Relaxed structures: SnGeSi

In SnGeSi, every Ge atom was replaced by C or Pb. Each began in the structure of SnGeSi, and the atoms and the lattice relaxed within its symmetry.

SnPbSi (P3m1), held on the lattice of SnGeSi, relaxed in PBEsol (VASP):
{"group": "P3m1", "cell": {"a": 4.142, "c": 20.555}, "sites": [["Pb", "1a", 0, 0, 0.2205], ["Pb", "1a", 0, 0, 0.516], ["Pb", "1c", "2/3", "1/3", 0.1467], ["Pb", "1c", "2/3", "1/3", 0.8022], ["Si", "1a", 0, 0, 0.3496], ["Si", "1a", 0, 0, 0.6385], ["Si", "1c", "2/3", "1/3", 0.0244], ["Si", "1c", "2/3", "1/3", 0.327], ["Sn", "1a", 0, 0, 0.862], ["Sn", "1a", 0, 0, 0.9912], ["Sn", "1c", "2/3", "1/3", 0.4514], ["Sn", "1c", "2/3", "1/3", 0.6704]]}
